Relaxed structures from a DFT study of interstitial Cr in BaTiO3 (P4mm)

They can include metastable forms and reference structures, such as a clean host or a free molecule. Learned potentials proposed many of the starting structures, and made any amorphous part.

A periodic cell (Ba26CrO78Ti26, charge +6), relaxed in r2SCAN:
131
Lattice="11.9159 3.972 0 0 11.9159 -4.1134 3.972 0 12.3402" pbc="T T T"
O 6.061 13.819 -3.888
O 8.025 10.029 -2.515
O 9.846 11.843 -2.495
Ti 5.822 9.842 -2.186
Ti 10.019 14.052 -2.187
Ti 1.944 9.935 -2.143
O 2.014 7.971 -1.97
O 6.036 8.028 -1.999
O 4.028 10.01 -2.003
O 1.975 11.882 -1.983
O 11.882 13.84 -1.991
O 11.924 9.965 -1.948
O 6.509 11.721 -1.797
O 8.147 13.357 -1.796
Cr 8.39 11.474 -1.7
O 9.341 10.517 -0.553
Ba 3.993 3.964 0.008
Ba 7.937 4.005 -0.043
Ba 3.969 7.94 0.013
Ba 11.963 7.927 0.034
Ba 7.937 7.985 0.034
O 1.996 1.992 0.139
O 2.002 5.949 0.127
O 5.986 5.976 0.138
O 9.935 5.964 0.136
O 1.981 9.922 0.127
Ba 3.967 11.916 0.053
Ba 11.912 11.917 0.057
O 6.003 9.932 0.184
O 9.939 13.858 0.197
Ba 7.769 12.118 0.721
Ti 1.908 1.978 1.992
Ti 5.927 2.028 2.049
Ti 1.982 5.96 1.966
Ti 5.95 6.014 1.977
Ti 9.878 6.06 1.961
O 9.943 7.969 2.043
Ti 1.984 9.946 1.967
Ti 5.882 9.909 2.035
O 11.877 9.902 2.044
Ti 9.999 13.998 2.037
O 4.101 1.851 2.139
O 2.018 3.925 2.119
O 6.094 3.865 2.135
O 9.861 3.927 2.132
O 4.013 5.913 2.107
O 11.935 5.929 2.116
O 7.973 5.97 2.118
O 1.988 7.918 2.102
O 5.972 7.914 2.14
O 3.983 9.893 2.118
O 2.012 11.907 2.101
O 11.934 13.903 2.142
O 8.007 9.905 2.161
O 9.956 11.867 2.182
O 5.89 11.886 2.26
Ti 9.911 9.978 2.39
Ba 3.969 3.975 4.076
Ba 11.92 3.985 4.113
Ba 3.954 7.924 4.092
Ba 7.912 7.931 4.137
Ba 11.945 7.93 4.11
Ba 3.966 11.931 4.113
Ba 11.962 11.932 4.101
O 2.014 1.964 4.215
Ba 7.955 3.991 4.164
O 5.981 5.935 4.223
O 9.938 5.976 4.222
O 5.959 9.91 4.237
O 9.947 9.905 4.205
O 13.897 9.917 4.193
Ba 7.902 11.963 4.229
O 9.947 13.938 4.215
O 13.933 13.92 4.211
O 5.95 2.01 4.315
Ti 13.909 9.891 6.039
Ti 9.913 13.934 6.027
Ti 13.919 13.903 6.034
Ti 5.932 6.006 6.054
Ti 9.913 5.981 6.054
Ti 13.878 5.961 6.055
Ti 5.923 9.961 6.065
Ti 5.858 2.129 6.194
O 9.966 3.984 6.232
O 7.973 5.948 6.219
O 3.999 5.954 6.173
O 11.937 5.959 6.206
O 5.974 7.938 6.22
O 13.919 7.928 6.173
O 9.937 7.962 6.228
O 3.989 9.949 6.227
O 7.973 9.928 6.211
Ti 9.883 9.912 6.217
O 11.923 9.919 6.2
O 5.971 11.922 6.233
O 9.909 11.926 6.161
O 13.932 11.941 6.181
O 11.929 13.962 6.16
O 3.971 2.006 6.261
O 5.95 3.993 6.265
O 7.944 2.069 6.378
Ba 11.887 11.993 7.834
Ba 11.927 7.89 8.136
Ba 4.024 7.958 8.127
Ba 4.028 3.941 8.171
Ba 7.957 4.018 8.231
Ba 11.951 3.997 8.202
Ba 7.914 7.912 8.181
O 14.022 9.831 8.192
Ba 7.903 11.965 8.185
O 9.873 9.973 8.272
O 13.878 13.977 8.334
O 5.947 2.027 8.369
O 5.958 5.971 8.387
O 9.95 5.981 8.373
O 13.911 5.988 8.371
O 5.968 9.929 8.372
Ti 14.153 9.71 10.008
Ti 5.938 2.048 10.22
Ti 9.991 5.917 10.197
Ti 13.915 5.889 10.198
Ti 6.071 5.985 10.219
O 13.922 4.002 10.329
O 3.98 2.024 10.36
O 7.97 2.021 10.35
O 5.972 3.995 10.368
O 9.939 4.003 10.352
O 7.97 6 10.36
O 11.926 5.985 10.361
O 13.897 7.965 10.393
Ba 3.994 0.038 12.292

A periodic cell (Ba12CrO36Ti12, charge +6), relaxed in r2SCAN:
61
Lattice="-3.972 -7.944 -4.1134 3.972 -7.944 4.1134 -7.944 3.972 4.1134" pbc="T T T"
Cr -3.572 -7.536 -2.316
O -3.823 -9.406 -2.176
O -5.441 -7.8 -2.151
Ti -6.085 -5.862 -2.169
O -2.011 -11.857 -2.057
Ti -1.765 -5.75 -1.753
O -2.126 -7.897 -1.525
O -3.936 -6.083 -1.545
O -5.902 -9.864 -0.011
Ba -7.925 -7.913 -0.042
Ba -7.978 -3.953 -0.041
Ba -3.987 -3.922 0.043
O -1.914 -13.886 0.131
O -2.012 -9.977 0.148
O -9.889 -5.876 0.12
O -1.875 -5.83 0.094
O -5.927 -1.958 0.101
O -1.978 -1.989 0.053
O -6.001 -5.979 0.154
Ba -4.025 -7.964 0.445
O -10.542 -2.613 0.648
Ti -6.023 -9.958 1.786
Ti -9.803 -6.064 1.95
Ti -2.002 -2.016 1.9
Ti -5.894 -1.915 1.919
Ti -2.006 -9.993 1.969
Ti -5.968 -5.854 1.98
O -7.946 -1.98 2.035
O -3.927 1.93 2.049
O -1.92 -11.938 2.14
O 0.013 -9.966 2.052
O -1.929 -7.881 2.094
Ti -1.935 -5.994 2.088
O -7.958 -5.887 2.118
O -3.913 -5.902 2.096
O 0.046 -5.906 2.079
O -5.934 -3.94 2.082
O -1.844 -3.833 2.078
O -3.879 -1.872 2.059
O -5.923 0.017 2.054
O -3.974 -9.985 2.164
O -5.983 -8.062 2.186
Ba -7.944 -8.017 4.031
Ba 0.032 -7.938 4.016
Ba -3.972 -3.959 3.984
Ba -3.964 -7.937 4.069
O -5.995 -5.995 4.124
O -1.925 -5.944 4.1
Ba -7.913 -3.981 4.123
Ba 0.02 -3.954 4.069
O -5.972 -1.926 4.138
Ba -7.849 0.111 4.093
Ti -6.093 -5.987 5.925
Ti -6 -1.982 5.943
O -3.928 -6.055 6.024
Ti -2.002 -5.975 5.961
O -6.039 -3.979 6.021
O -5.994 -7.971 6.118
O -1.966 -3.998 6.118
O -3.98 -2.003 6.103
Ba -4.164 -4.171 7.569

A periodic cell (Ba26CrO78Ti26, charge +5, atomic moments summing to 0.9 μB), relaxed in r2SCAN:
131
Lattice="11.9159 3.972 0 0 11.9159 -4.1134 3.972 0 12.3402" pbc="T T T"
Ti 5.886 9.989 -2.268
Ti 10.036 9.975 -2.271
Ti 1.983 9.959 -2.164
O 7.957 10.062 -2.179
Ti 9.975 13.843 -2.147
O 0.022 5.997 -2.045
O 2.03 7.941 -2.01
O 3.986 9.97 -2.042
O 1.974 11.933 -2
O 5.949 11.943 -2.025
O 9.962 11.941 -2.018
O 7.946 13.933 -1.999
O 11.939 13.897 -1.983
Ba 7.952 8.338 -0.527
Ba 7.957 3.882 -0.06
Ba 3.976 3.978 -0.046
Ba 4.021 7.947 -0.031
Ba 11.877 7.961 -0.039
Ba 3.982 11.904 -0.016
Ba 11.937 11.912 -0.023
Ba 7.955 11.954 -0.046
O 2.008 2.02 0.121
O 5.958 2 0.123
O 1.963 5.945 0.11
O 2.046 9.89 0.136
O 5.963 9.95 0.137
O 9.945 9.953 0.162
O 9.952 13.876 0.159
O 6.561 6.077 0.49
O 9.35 6.079 0.487
Cr 7.949 6.798 1.52
Ti 6.008 1.932 1.948
Ti 2.109 2.001 1.962
Ti 1.869 5.93 1.959
Ti 2.027 9.869 1.977
Ti 5.998 10.037 1.979
Ti 9.839 10.044 1.998
Ti 9.975 13.901 2.002
O 3.979 1.984 2.12
O 2.031 3.982 2.13
O 3.977 6.022 2.056
O 11.931 6.045 2.062
O 6.519 7.835 2.108
O 9.384 7.834 2.112
O 1.965 7.911 2.127
O 4.055 9.795 2.134
O 11.888 9.821 2.13
O 7.953 10.089 2.112
O 2.035 11.88 2.11
O 5.92 11.894 2.137
O 9.977 11.905 2.148
O 11.945 13.886 2.121
O 5.895 3.963 2.157
O 10.018 3.97 2.164
O 7.946 13.852 2.155
Ti 5.721 5.775 2.322
Ti 10.186 5.782 2.309
O 7.956 5.695 2.689
Ba 3.984 11.901 4.101
Ba 7.937 11.95 4.136
Ba 11.937 11.91 4.111
O 1.971 1.968 4.236
Ba 3.922 3.902 4.196
Ba 12.016 3.885 4.186
O 5.866 5.954 4.205
O 10.047 5.958 4.202
Ba 3.959 7.972 4.164
Ba 11.965 7.979 4.167
O 9.933 9.915 4.229
O 13.935 9.932 4.231
O 9.948 13.919 4.234
O 13.926 13.913 4.24
O 5.96 1.959 4.272
Ba 7.956 3.802 4.299
O 5.97 9.92 4.252
Ba 7.946 8.025 4.38
Ti 5.954 1.992 6.11
Ti 13.936 5.925 6.08
Ti 13.944 9.939 6.074
Ti 5.947 9.997 6.097
Ti 9.959 9.977 6.085
Ti 9.931 13.898 6.061
Ti 13.908 13.897 6.071
O 3.967 1.978 6.232
O 5.962 3.951 6.242
O 9.942 3.959 6.231
O 3.991 5.943 6.239
O 7.939 5.938 6.189
O 11.909 5.926 6.242
Ti 5.97 5.972 6.206
Ti 9.991 5.957 6.155
O 5.947 7.916 6.246
O 9.959 7.92 6.232
O 13.897 7.938 6.213
O 3.977 9.965 6.237
O 7.948 9.958 6.247
O 11.921 9.955 6.211
O 5.948 11.936 6.238
O 9.939 11.946 6.204
O 13.931 11.942 6.212
O 11.931 13.916 6.209
Ba 11.945 7.994 8.127
Ba 7.942 3.948 8.221
Ba 11.95 3.929 8.192
Ba 3.994 3.971 8.202
O 9.927 5.948 8.244
Ba 4.012 7.978 8.187
Ba 7.938 7.971 8.203
Ba 11.94 11.934 8.165
Ba 7.931 11.951 8.166
O 5.999 5.955 8.312
O 13.917 5.951 8.282
O 5.95 9.955 8.342
O 9.905 9.976 8.262
O 13.961 9.973 8.264
O 5.928 1.991 8.374
O 13.933 13.919 8.369
Ti 9.98 5.956 10.052
Ti 13.892 5.953 10.07
Ti 5.945 2.031 10.21
Ti 6.008 5.992 10.201
O 11.912 6.04 10.249
O 9.903 7.981 10.249
O 7.952 2.023 10.333
O 5.947 3.993 10.346
O 9.96 4.046 10.35
O 13.943 7.999 10.258
O 3.916 2.011 10.4
O 13.885 4.04 10.36
O 7.992 5.966 10.372
Ba 3.987 0.01 12.308

A periodic cell (Ba12CrO36Ti12, charge +5, atomic moments summing to 0.9 μB), relaxed in r2SCAN:
61
Lattice="-3.972 -7.944 -4.1134 3.972 -7.944 4.1134 -7.944 3.972 4.1134" pbc="T T T"
Ti -6.104 -5.844 -2.125
O -2.017 -11.924 -2.013
O -3.962 -9.717 -1.967
Cr -3.965 -7.963 -2.009
O -2.206 -7.961 -1.954
O -7.933 -6.008 -2.012
O -2.029 -4.003 -2.01
O -5.723 -7.962 -1.947
O -3.968 -6.208 -1.942
Ba -3.966 -11.91 -0.007
Ba -7.971 -3.975 -0.038
Ba -3.976 -4.006 -0.012
O -5.915 -9.911 0.071
O -1.999 -9.93 0.136
O -5.943 -5.989 0.115
O -1.993 -5.985 0.129
O -5.942 -2.015 0.116
O -1.949 -13.956 0.184
O -9.961 -5.946 0.168
O -1.945 -1.97 0.17
Ba -3.958 -7.933 0.583
Ti -5.965 -9.943 1.92
Ti -5.962 -1.977 1.933
Ti -1.945 -9.949 1.99
Ti -9.788 -6.116 1.974
Ti -1.887 -5.981 1.993
Ti -5.934 -5.891 1.984
Ti -2.116 -2.138 1.982
Ti -9.802 -1.865 1.985
O -1.948 -11.952 2.122
O 0.011 -9.975 2.105
O 0.011 -5.95 2.092
O -7.967 -5.949 2.107
O -5.972 -3.98 2.102
O -1.933 -3.968 2.108
O -7.963 -2.02 2.097
O -3.955 -1.983 2.096
O -5.952 -0.024 2.081
O -3.963 -9.981 2.154
O -5.992 -7.996 2.151
O -1.929 -7.958 2.164
O -3.991 -5.932 2.16
Ba -3.982 -4.001 4.049
Ba -7.942 -8.001 4.066
Ba -3.97 -7.954 4.103
Ba 0.028 -7.967 4.065
Ba -7.958 -3.984 4.09
Ba -7.933 0.021 4.066
Ba -3.955 -0.016 4.089
O -6.006 -5.99 4.182
O -1.947 -5.979 4.171
O -5.978 -1.975 4.177
O -6.009 -9.998 4.295
Ti -6.023 -5.966 5.985
Ti -2.016 -6.009 5.984
Ti -5.972 -2.013 5.977
O -3.973 -6.018 6.121
O -6.001 -3.993 6.122
O -1.963 -4.008 6.146
O -3.996 -1.991 6.134
Ba -3.986 -4.01 7.696

A periodic cell (Ba12CrO36Ti12, charge +6), relaxed in HSE06:
61
Lattice="-3.972 -7.944 -4.1134 3.972 -7.944 4.1134 -7.944 3.972 4.1134" pbc="T T T"
Ti -6.05 -5.987 -2.305
O -3.941 -6.015 -2.126
O -2.009 -11.911 -2.033
O -3.908 -9.852 -1.968
Ba -4.286 -3.985 -0.585
Ba -7.978 -3.947 -0.167
O -5.938 -9.771 0.044
Ba -3.873 -7.709 0.002
Ba -3.829 -11.883 0.101
O -1.999 -9.835 0.05
O -9.924 -5.93 0.078
O -5.958 -5.936 0.114
O -5.999 -1.998 0.071
O -2.1 -5.286 0.628
O -2.108 -2.678 0.617
Cr -2.949 -3.993 1.644
Ti -9.996 -1.925 1.702
Ti -1.989 -9.893 1.81
O -2.049 -11.909 1.915
Ti -9.87 -5.805 1.89
Ti -6.124 -5.782 1.908
Ti -6.17 -1.99 1.871
O 1.915 -11.97 1.988
O -3.996 -9.889 2.029
O -0.062 -9.923 1.99
Ti -5.868 -9.685 1.972
O -2.039 -7.903 2.015
O -8.013 -1.933 2.041
O -1.996 -0.039 2
O -3.914 1.919 2.046
O -7.923 -9.873 2.097
O -5.854 -7.891 2.079
O -7.974 -5.979 2.053
O -3.971 -5.286 2.084
O -6.186 -3.973 2.073
O -9.89 -3.933 2.058
O -3.976 -2.714 2.056
O -5.814 -0.189 2.12
O 2.007 -8.206 2.23
O 0.071 -6.067 2.19
Ti -1.66 -6.182 2.345
Ti -1.676 -1.761 2.308
O -1.889 -3.992 2.833
O -5.958 -9.924 4.037
Ba -7.97 -7.893 3.976
Ba -7.858 -0.005 4.01
Ba 0.08 -8.16 4.146
Ba -3.96 -7.929 4.088
O -5.949 -5.932 4.112
Ba -7.925 -3.914 4.076
Ba -4 0.049 4.075
O -1.945 -6.148 4.185
O 1.987 -6.005 4.159
O -5.97 -2.03 4.314
Ba -4.081 -3.916 4.469
Ti -5.985 -6 5.886
Ti -2.002 -5.934 6.101
O -1.964 -4.139 6.122
Ti -5.866 -1.81 6.098
O -3.927 -6.094 6.166
Ba -3.949 -3.961 8.106

A periodic cell (Ba12CrO36Ti12, charge +5, net moment 1 μB), relaxed in HSE06:
61
Lattice="-3.972 -7.944 -4.1134 3.972 -7.944 4.1134 -7.944 3.972 4.1134" pbc="T T T"
O -3.902 -6.034 -2.55
Ti -6.064 -5.887 -2.263
O -2.074 -11.81 -2.024
O -7.862 -6.016 -1.984
O -1.982 -3.983 -1.989
O -3.77 -9.414 -1.794
O -5.438 -7.735 -1.795
Cr -3.546 -7.499 -1.722
O -2.632 -6.595 -0.592
Ba -7.87 -3.992 -0.067
Ba -7.863 -7.966 0.024
Ba -0.096 -7.916 -0.001
Ba -3.926 -4.04 0.039
Ba -0.032 -3.984 -0.025
Ba -3.96 -11.826 0.055
O -5.947 -9.936 0.226
O -5.857 -2.024 0.205
O -1.917 -9.886 0.255
O -5.9 -5.884 0.264
O -1.891 -1.93 0.28
Ba -4.145 -8.127 0.775
O -10.02 -3.904 1.563
Ti -9.716 -1.773 1.704
Ti -9.869 -6.049 1.853
Ti 1.847 -5.986 1.915
Ti -1.939 -10.021 2.028
O 1.921 -7.922 2.037
Ti -6.034 -5.92 2.024
O -0.043 -5.905 1.975
Ti -5.892 -2.052 1.985
O -1.847 -11.983 2.123
Ti -6.125 -10.094 2.07
O -7.963 -9.928 2.127
O -8.033 -5.825 2.089
O -1.844 -3.874 2.137
O -7.946 -1.965 2.114
Ti -1.996 -2.049 2.065
O -5.931 0.035 2.092
O -5.96 -11.907 2.153
O -3.789 -10.037 2.247
O 0.082 -9.955 2.196
O -1.913 -7.857 2.221
O -6.064 -7.766 2.231
O -3.829 -5.872 2.186
O -5.92 -3.877 2.214
O -3.854 -1.892 2.171
Ti -1.966 -6 2.429
O -5.804 -9.766 4.042
Ba -7.999 -7.908 4.021
Ba 0.032 -8.012 4.134
Ba -3.903 -7.896 4.147
Ba -3.999 -3.946 4.119
O -5.994 1.89 4.118
O 1.861 -5.962 4.166
O -6.015 -5.915 4.242
O -1.887 -5.918 4.213
O -5.963 -1.916 4.253
Ti -6.064 -5.926 6
O -3.91 -5.998 6.149
Ti -2.038 -6.092 6.237
Ba -4.11 -4.06 7.874

A periodic cell (Ba12CrO36Ti12, charge +4, net moment 2 μB), relaxed in HSE06:
61
Lattice="-3.972 -7.944 -4.1134 3.972 -7.944 4.1134 -7.944 3.972 4.1134" pbc="T T T"
Ti -6.108 -5.891 -2.191
O -2.026 -11.891 -2.023
O -3.962 -9.7 -1.962
O -5.81 -7.962 -1.969
Cr -3.965 -7.965 -2.003
O -2.122 -7.962 -1.954
O -7.921 -6.003 -2.022
O -2.03 -4.038 -2.018
O -3.966 -6.228 -1.937
Ba -7.965 -3.982 -0.064
Ba -3.977 -11.89 -0.019
Ba -0.032 -7.954 -0.024
Ba -3.973 -4.031 -0.027
O -5.92 -9.92 0.133
O -9.935 -5.969 0.14
O -5.94 -2.028 0.144
O -1.963 -2.002 0.148
O -1.968 -13.923 0.154
O -1.991 -9.949 0.197
O -5.945 -5.973 0.183
O -1.986 -5.968 0.196
Ba -3.95 -7.931 0.598
Ti -5.967 -9.941 1.921
Ti -9.78 -6.07 1.911
Ti -2.125 -2.096 1.925
Ti -5.96 -1.984 1.915
Ti -9.794 -1.913 1.921
Ti -1.95 -9.974 1.976
O 1.944 -7.964 2.017
Ti -1.881 -5.963 1.988
Ti -5.933 -5.884 1.974
O -1.937 -11.983 2.129
O 0.014 -9.98 2.123
O -7.973 -5.952 2.112
O 0.011 -5.943 2.106
O -5.971 -3.973 2.131
O -1.929 -3.935 2.124
O -7.96 -2.015 2.088
O -3.952 -1.992 2.095
O -5.949 -0.029 2.076
O -3.95 -9.978 2.16
O -5.977 -7.995 2.158
O -1.938 -7.954 2.174
O -3.996 -5.934 2.178
Ba -7.944 -7.992 4.039
Ba 0.018 -7.965 4.046
Ba -3.984 -3.997 4.04
Ba -7.936 0.014 4.045
Ba -3.966 -7.944 4.097
Ba -3.926 -0.02 4.074
O -6.017 -5.994 4.223
O -1.949 -5.972 4.207
O -5.984 -1.965 4.21
O -5.992 -9.979 4.274
Ti -6.042 -5.979 5.989
Ti -2.019 -6.014 5.984
Ti -5.979 -1.993 5.975
O -3.964 -6.018 6.135
O -1.974 -4.01 6.167
O -4.002 -1.991 6.151
Ba -3.995 -4.01 7.688

A periodic cell (Ba12CrO36Ti12, charge +3, net moment 3 μB), relaxed in HSE06:
61
Lattice="-3.972 -7.944 -4.1134 3.972 -7.944 4.1134 -7.944 3.972 4.1134" pbc="T T T"
Ti -6.055 -5.891 -2.21
O -2.012 -11.904 -2.032
O -3.959 -9.822 -1.998
O -5.826 -7.963 -1.983
Cr -3.966 -7.968 -2.009
O -2.107 -7.961 -1.973
O -3.963 -6.109 -1.96
O -7.903 -6.009 -2.021
O -2.021 -4.024 -2.025
Ba -7.959 -3.988 -0.055
Ba -3.973 -11.874 -0.029
Ba -0.046 -7.952 -0.035
Ba -3.976 -4.044 -0.027
O -1.978 -13.913 0.129
O -9.916 -5.979 0.11
O -1.979 -2.012 0.122
O -5.924 -9.919 0.157
O -1.987 -9.945 0.215
O -5.958 -5.974 0.209
O -1.981 -5.97 0.213
O -5.938 -2.031 0.151
Ba -3.955 -7.925 0.581
Ti -5.97 -9.939 1.939
Ti -9.835 -6.07 1.887
Ti -2.077 -2.096 1.907
Ti -5.964 -1.99 1.928
Ti -9.85 -1.917 1.901
Ti -1.953 -9.972 1.99
O 1.946 -7.963 2.023
Ti -1.897 -5.96 1.999
Ti -5.962 -5.893 1.993
O -1.95 -11.971 2.131
O 0.016 -9.978 2.128
O -7.988 -5.947 2.119
O 0.018 -5.944 2.11
O -5.972 -3.972 2.142
O -1.94 -3.947 2.125
O -7.971 -2.018 2.088
O -3.938 -1.99 2.098
O -5.944 -0.031 2.08
O -3.951 -9.968 2.17
O -5.98 -7.984 2.166
O -1.939 -7.953 2.184
O -3.986 -5.939 2.187
Ba -7.956 -7.987 4.042
Ba -3.977 -3.989 4.036
Ba -7.945 0.008 4.038
Ba 0.021 -7.967 4.059
Ba -3.964 -7.944 4.116
Ba -3.923 -0.022 4.065
O -5.982 -9.971 4.246
O -6.017 -5.989 4.228
O -1.937 -5.969 4.217
O -5.983 -1.97 4.209
Ti -6.04 -5.983 5.998
Ti -1.993 -6.008 5.996
Ti -5.989 -1.993 5.98
O -3.957 -6.014 6.136
O -1.961 -4.014 6.176
O -3.997 -1.993 6.157
Ba -3.993 -4.014 7.702

A periodic cell (Ba12CrO36Ti12, charge +2, net moment 4 μB), relaxed in HSE06:
61
Lattice="-3.972 -7.944 -4.1134 3.972 -7.944 4.1134 -7.944 3.972 4.1134" pbc="T T T"
Ti -6.023 -5.905 -2.203
O -1.989 -11.896 -2.035
O -3.95 -9.893 -2.002
O -5.912 -7.946 -1.985
Cr -3.963 -7.947 -2.039
O -2.016 -7.943 -1.98
O -7.914 -5.972 -2.021
O -3.962 -6.001 -1.968
O -1.998 -3.992 -2.029
Ba -7.963 -3.972 -0.053
Ba -3.964 -11.862 -0.034
Ba -0.056 -7.933 -0.037
Ba -3.974 -4.025 -0.028
O -1.978 -13.898 0.132
O -9.918 -5.96 0.112
O -5.94 -2.012 0.146
O -1.978 -1.992 0.123
O -5.92 -9.901 0.151
O -1.985 -9.932 0.209
O -5.958 -5.959 0.205
O -1.979 -5.951 0.205
Ba -3.95 -7.913 0.546
Ti -5.97 -9.933 1.93
Ti -9.878 -6.022 1.893
Ti -5.971 -1.99 1.931
Ti -2.05 -2.042 1.913
Ti -9.886 -1.937 1.908
Ti -1.954 -9.962 1.987
O 1.947 -7.944 2.017
Ti -6 -5.907 1.988
Ti -1.934 -5.926 1.994
O -5.937 -11.926 2.059
O -1.969 -11.945 2.134
O 0.015 -9.965 2.122
O -7.969 -5.948 2.118
O 0.025 -5.925 2.106
O -5.972 -3.958 2.141
O -1.957 -3.941 2.13
O -7.955 -1.979 2.086
O -3.943 -1.991 2.101
O -5.938 0 2.079
O -3.959 -9.939 2.165
O -5.966 -7.952 2.163
O -1.946 -7.942 2.178
O -3.962 -5.932 2.181
Ba -7.966 -7.978 4.045
Ba -3.98 -3.972 4.03
Ba -7.956 0.029 4.041
Ba 0.028 -7.955 4.057
Ba -3.963 -7.938 4.115
Ba -3.929 -0.007 4.057
O -5.98 -9.949 4.246
O -6.012 -5.976 4.22
O -1.933 -5.956 4.215
O -5.984 -1.951 4.202
Ti -6.024 -5.985 5.997
Ti -1.969 -6.001 5.996
Ti -6.003 -1.966 5.981
O -3.961 -5.994 6.13
O -3.982 -1.977 6.153
Ba -4.001 -3.997 7.692

A periodic cell (Ba12CrO36Ti12, charge +5, net moment 1 μB), relaxed in DD-RSH-CAM:
61
Lattice="-3.972 -7.944 -4.1134 3.972 -7.944 4.1134 -7.944 3.972 4.1134" pbc="T T T"
O -3.884 -6.05 -2.573
Ti -6.054 -5.885 -2.281
O -2.075 -11.796 -2.044
O -7.847 -6.015 -1.99
O -1.983 -3.992 -2.022
O -3.745 -9.394 -1.782
O -5.415 -7.711 -1.787
Cr -3.544 -7.503 -1.716
O -2.656 -6.623 -0.6
Ba -7.866 -3.993 -0.078
Ba -7.864 -7.96 0.017
Ba -0.105 -7.913 0.002
Ba -0.041 -3.988 -0.035
Ba -3.946 -11.816 0.056
Ba -3.924 -4.04 0.053
O -5.947 -9.931 0.23
O -5.85 -2.03 0.221
O -1.902 -9.887 0.288
O -5.899 -5.868 0.285
O -1.884 -1.932 0.316
Ba -4.145 -8.123 0.801
O -10.033 -3.889 1.535
Ti -9.73 -1.782 1.664
Ti -9.873 -6.039 1.825
Ti 1.838 -5.988 1.918
Ti -1.925 -10.024 2.043
O 1.917 -7.928 2.032
Ti -6.06 -5.909 2.028
O -0.041 -5.903 1.987
Ti -5.907 -2.05 1.994
O -1.838 -11.992 2.12
O -5.972 -11.906 2.15
Ti -6.142 -10.107 2.07
O -7.967 -9.94 2.118
O -8.045 -5.815 2.081
Ti -2.01 -2.065 2.088
O -7.961 -1.964 2.091
O -5.935 0.035 2.094
O 0.093 -9.963 2.202
O -1.903 -7.845 2.239
O -6.075 -7.746 2.228
O -3.795 -5.871 2.196
O -5.929 -3.871 2.22
O -1.838 -3.875 2.165
O -3.858 -1.904 2.188
O -3.764 -10.04 2.251
Ti -1.955 -6.002 2.459
O -5.796 -9.754 4.011
Ba -8.014 -7.908 4.003
Ba 0.036 -8.025 4.143
Ba -3.89 -7.889 4.142
Ba -4.011 -3.956 4.116
O -5.994 1.893 4.104
O 1.864 -5.962 4.157
O -6.028 -5.912 4.232
O -1.88 -5.92 4.238
O -5.976 -1.919 4.262
Ti -6.066 -5.935 5.98
O -3.912 -6.003 6.146
Ti -2.037 -6.094 6.229
Ba -4.122 -4.073 7.873

A periodic cell (Ba12CrO36Ti12, charge +4, net moment 2 μB), relaxed in DD-RSH-CAM:
61
Lattice="-3.972 -7.944 -4.1134 3.972 -7.944 4.1134 -7.944 3.972 4.1134" pbc="T T T"
Ti -6.086 -5.86 -2.185
O -2.014 -11.91 -2.03
O -3.959 -9.747 -1.974
O -5.749 -7.961 -1.961
Cr -3.962 -7.962 -2.013
O -2.179 -7.961 -1.954
O -7.909 -6.007 -2.019
O -2.019 -4.018 -2.023
O -3.964 -6.176 -1.943
Ba -7.967 -3.975 -0.066
Ba -3.975 -11.887 -0.017
Ba -0.034 -7.952 -0.031
Ba -3.977 -4.033 -0.022
O -5.926 -9.922 0.137
O -1.969 -13.925 0.172
O -1.986 -9.946 0.209
O -9.93 -5.97 0.153
O -5.959 -5.971 0.198
O -1.979 -5.97 0.21
O -5.94 -2.026 0.155
O -1.967 -2.001 0.165
Ba -3.958 -7.922 0.607
Ti -5.969 -9.942 1.916
Ti -9.804 -6.101 1.912
Ti -2.104 -2.125 1.932
Ti -5.959 -1.987 1.918
Ti -9.815 -1.883 1.925
Ti -1.948 -9.965 1.978
Ti -1.878 -5.966 1.992
Ti -5.952 -5.882 1.981
O -1.947 -11.965 2.13
O 0.016 -9.978 2.117
O -7.988 -5.945 2.117
O 0.017 -5.947 2.102
O -5.976 -3.972 2.127
O -1.936 -3.952 2.125
O -7.97 -2.011 2.091
O -3.941 -1.991 2.099
O -5.948 -0.026 2.072
O -3.953 -9.969 2.154
O -5.984 -8 2.152
O -1.938 -7.952 2.173
O -4.005 -5.938 2.177
Ba -7.942 -7.998 4.029
Ba 0.02 -7.97 4.047
Ba -3.988 -4.006 4.03
Ba -7.933 0.019 4.038
Ba -3.963 -7.942 4.095
Ba -3.929 -0.023 4.07
O -6.022 -5.992 4.222
O -1.939 -5.976 4.209
O -5.985 -1.97 4.209
O -5.988 -9.978 4.288
Ti -6.047 -5.976 5.979
Ti -2.001 -6.018 5.977
Ti -5.984 -2 5.965
O -3.955 -6.013 6.125
O -5.996 -3.995 6.127
O -4 -2.004 6.147
O -1.972 -4.01 6.164
Ba -3.992 -4.018 7.662
